Crystal record: MnCoIrSn (Pmmm)

MnCoIrSn was modelled from MnCo2Sn (P4/mmm) by replacing 50% of the Co by Ru in an ordered pattern, then replacing Ru by Ir.

Method
We optimised the atoms and lattice with plane-wave PBEsol in our DFT code, keeping the symmetry. For comparison we relaxed it with the machine-learned potential MACE-MPA-0 and OFR2 (VASP).

Computing times, on virtual CPUs of a shared AMD EPYC server
Method | k-points | One run
PBEsol (our DFT code) | 12×9×9 | 58 s on 1 CPU
OFR2 (VASP) | 12×9×9 | not given
r2SCAN (our DFT code) | 12×9×9 | 50 s on 1 CPU
RPA@PBEsol (VASP) | n/a | not given
MACE-MPA-0 | n/a | under 1 s on 1 CPU
PBEsol+DMFT (w2dynamics) | 14×12×12 | not given
One run is the wall time to compute the 4-atom cell from scratch, at fixed geometry with those k-points, plus any analysis of its bands, orbitals and charges, which differs between methods. The RPA's time for a cell covers about twenty starts of its program, on the primitive cell and several k-meshes, which count as one run. DMFT's k-points and times are for primitive cells, which can have fewer atoms, and one run covers its bands and all the iterations of its loop.

The formation energy's elemental references include antiferromagnetic fcc Mn. OFR2 is an orbital-free form of r2SCAN, made for metals, which takes the density's Laplacian in place of the kinetic energy density. The density of states is a broadened average over interpolated bands, and can be 20% or more from the value at the Fermi level itself. Bulk MnCoIrSn was computed with parallel spins. At its relaxed geometry under PBEsol, the lower of two antiparallel starts ends within 15 meV per magnetic atom, so the true order is left open.

Properties
Formation energy (eV/atom): PBEsol gives −0.042, MACE-MPA-0 gives −0.091, OFR2 gives −0.108
Spin moment per atom (μB): PBEsol gives 1.15, OFR2 gives 1.21
Volume per atom (Å³): PBEsol gives 14.19, MACE-MPA-0 gives 14.68, OFR2 gives 14.37
Bulk modulus (GPa): PBEsol gives 194, MACE-MPA-0 gives 190
Density of states at E_F (states/eV per atom): PBEsol gives 0.70, OFR2 gives 0.40
Shear modulus (GPa): PBEsol gives 72, MACE-MPA-0 gives 63

It has no band gap in PBEsol, and the states at the Fermi level are mainly Co d and Ir d. The hybrid HISS in our DFT code has no result, as its electronic state failed the program's own checks. The hybrid HSE06 in our DFT code has no result, as it relaxes the crystal to another structure. Dynamical mean-field theory (PBEsol+DMFT in w2dynamics; U = 7.3 eV and J = 0.88 eV on Co d; U = 6 eV and J = 0.76 eV on Mn d) describes the paramagnet at 600 K. Such results depend on U and J. The paramagnet is a bad metal, in which d electrons of Mn scatter too strongly to form quasiparticles, so it has no mass enhancement. It has unscreened d moments of up to 3.6 μB.

Stability
At 0 K, PBEsol finds no imaginary vibration at the zone centre. The RPA's numerical error is about 5 meV per atom in a crystal with a clear gap and 15 in one without (40 in a magnetic metal), or at times three times that, so it doesn't resolve smaller differences. Its formation energies count from magnetic elements whose own energies can be 0.1 to 0.2 eV per atom off. In RPA@PBEsol (VASP), at the PBEsol geometry and so with some strain energy, this crystal's formation energy from the elements is −0.159 eV/atom.

Structure
The crystal is orthorhombic (Pmmm). Its primitive cell in extended XYZ format, in Å:
4
Lattice="0 0 3.5134 3.971 0 0 0 4.0691 0" pbc="T T T"
Mn 0 0 0
Co 0 2.035 1.757
Ir 1.985 0 1.757
Sn 1.985 2.035 0